Relaxed structures: RuCo2Ni3Al6

In RuCo2Ni3Al6, a fraction x of the Ni atoms was replaced by Rh. Every composition used one cell of 12 atoms with 3 of these sites, and the atoms and the lattice relaxed.

RuCo2Ni3Al6 (Pmm2), spin-polarized, relaxed in HSE06:
{"group": "Pmm2", "cell": {"a": 2.944, "b": 5.779, "c": 8.48}, "sites": [["Al", "2h", 0.5, 0.2531, 0.1672], ["Al", "2h", 0.5, 0.2538, 0.8324], ["Al", "2h", 0.5, 0.2586, 0.5007], ["Co", "1b", 0, 0.5, 0.3291], ["Co", "1b", 0, 0.5, 0.6699], ["Ni", "1a", 0, 0, 0.0066], ["Ni", "1a", 0, 0, 0.3271], ["Ni", "1b", 0, 0.5, 0.0005], ["Ru", "1a", 0, 0, 0.6661]]}

RuCo2Ni3Al6 (Pmm2), spin-polarized, relaxed in HISS:
{"group": "Pmm2", "cell": {"a": 2.932, "b": 5.782, "c": 8.486}, "sites": [["Al", "2h", 0.5, 0.2521, 0.1663], ["Al", "2h", 0.5, 0.2521, 0.8338], ["Al", "2h", 0.5, 0.2557, 0.5002], ["Co", "1b", 0, 0.5, 0.3282], ["Co", "1b", 0, 0.5, 0.6709], ["Ni", "1a", 0, 0, 0.0067], ["Ni", "1a", 0, 0, 0.3259], ["Ni", "1b", 0, 0.5, 0.0012], ["Ru", "1a", 0, 0, 0.6666]]}

RuCo2Ni2RhAl6 (Pmm2), spin-polarized, relaxed in PBEsol:
{"group": "Pmm2", "cell": {"a": 2.928, "b": 5.785, "c": 8.576}, "sites": [["Al", "2h", 0.5, 0.2571, 0.8283], ["Al", "2h", 0.5, 0.2582, 0.1725], ["Al", "2h", 0.5, 0.2585, 0.4991], ["Co", "1b", 0, 0.5, 0.3331], ["Co", "1b", 0, 0.5, 0.6657], ["Ni", "1a", 0, 0, 0.3326], ["Ni", "1b", 0, 0.5, 0.0007], ["Rh", "1a", 0, 0, 0.0067], ["Ru", "1a", 0, 0, 0.6613]]}

RuCo2Ni2RhAl6 (Pmm2), spin-polarized, relaxed in HSE06:
{"group": "Pmm2", "cell": {"a": 2.947, "b": 5.77, "c": 8.627}, "sites": [["Al", "2h", 0.5, 0.2556, 0.8263], ["Al", "2h", 0.5, 0.2571, 0.1727], ["Al", "2h", 0.5, 0.2589, 0.501], ["Co", "1b", 0, 0.5, 0.3324], ["Co", "1b", 0, 0.5, 0.6677], ["Ni", "1a", 0, 0, 0.3321], ["Ni", "1b", 0, 0.5, 0.9996], ["Rh", "1a", 0, 0, 0.0067], ["Ru", "1a", 0, 0, 0.6615]]}

RuCo2Ni2RhAl6 (Pmm2), spin-polarized, relaxed in HISS (doubtful):
{"group": "Pmm2", "cell": {"a": 2.936, "b": 5.78, "c": 8.634}, "sites": [["Al", "2h", 0.5, 0.254, 0.828], ["Al", "2h", 0.5, 0.2562, 0.5001], ["Al", "2h", 0.5, 0.2564, 0.1719], ["Co", "1b", 0, 0.5, 0.3309], ["Co", "1b", 0, 0.5, 0.6689], ["Ni", "1a", 0, 0, 0.3308], ["Ni", "1b", 0, 0.5, 0.0009], ["Rh", "1a", 0, 0, 0.0066], ["Ru", "1a", 0, 0, 0.662]]}

RuCo2NiRh2Al6 (Pmm2), relaxed in PBEsol:
{"group": "Pmm2", "cell": {"a": 2.937, "b": 5.822, "c": 8.66}, "sites": [["Al", "2h", 0.5, 0.2495, 0.8282], ["Al", "2h", 0.5, 0.2534, 0.169], ["Al", "2h", 0.5, 0.2618, 0.5034], ["Co", "1b", 0, 0.5, 0.3342], ["Co", "1b", 0, 0.5, 0.6668], ["Ni", "1a", 0, 0, 0.0015], ["Rh", "1a", 0, 0, 0.3302], ["Rh", "1b", 0, 0.5, 0.9991], ["Ru", "1a", 0, 0, 0.667]]}

RuCo2NiRh2Al6 (Pmm2), relaxed in HISS:
{"group": "Pmm2", "cell": {"a": 2.911, "b": 5.802, "c": 8.615}, "sites": [["Al", "2h", 0.5, 0.25, 0.8271], ["Al", "2h", 0.5, 0.2544, 0.1693], ["Al", "2h", 0.5, 0.2589, 0.5043], ["Co", "1b", 0, 0.5, 0.3352], ["Co", "1b", 0, 0.5, 0.6656], ["Ni", "1a", 0, 0, 0.0016], ["Rh", "1a", 0, 0, 0.3285], ["Rh", "1b", 0, 0.5, 0.9995], ["Ru", "1a", 0, 0, 0.6682]]}

RuCo2Rh3Al6 (Pmm2), relaxed in PBEsol:
{"group": "Pmm2", "cell": {"a": 2.936, "b": 5.837, "c": 8.782}, "sites": [["Al", "2h", 0.5, 0.251, 0.8251], ["Al", "2h", 0.5, 0.2555, 0.1719], ["Al", "2h", 0.5, 0.2607, 0.5034], ["Co", "1b", 0, 0.5, 0.3357], ["Co", "1b", 0, 0.5, 0.6653], ["Rh", "1a", 0, 0, 0.002], ["Rh", "1a", 0, 0, 0.3339], ["Rh", "1b", 0, 0.5, 0.999], ["Ru", "1a", 0, 0, 0.6634]]}

RuCo2Rh3Al6 (Pmm2), relaxed in HSE06:
{"group": "Pmm2", "cell": {"a": 2.93, "b": 5.825, "c": 8.768}, "sites": [["Al", "2h", 0.5, 0.2503, 0.8247], ["Al", "2h", 0.5, 0.2549, 0.1714], ["Al", "2h", 0.5, 0.2578, 0.5043], ["Co", "1b", 0, 0.5, 0.3363], ["Co", "1b", 0, 0.5, 0.6644], ["Rh", "1a", 0, 0, 0.002], ["Rh", "1a", 0, 0, 0.3331], ["Rh", "1b", 0, 0.5, 0.9993], ["Ru", "1a", 0, 0, 0.6642]]}

RuCo2Rh3Al6 (Pmm2), relaxed in HISS:
{"group": "Pmm2", "cell": {"a": 2.917, "b": 5.8, "c": 8.731}, "sites": [["Al", "2h", 0.5, 0.2504, 0.8242], ["Al", "2h", 0.5, 0.2549, 0.1715], ["Al", "2h", 0.5, 0.2579, 0.5047], ["Co", "1b", 0, 0.5, 0.3365], ["Co", "1b", 0, 0.5, 0.6641], ["Rh", "1a", 0, 0, 0.0019], ["Rh", "1a", 0, 0, 0.3331], ["Rh", "1b", 0, 0.5, 0.9994], ["Ru", "1a", 0, 0, 0.6643]]}
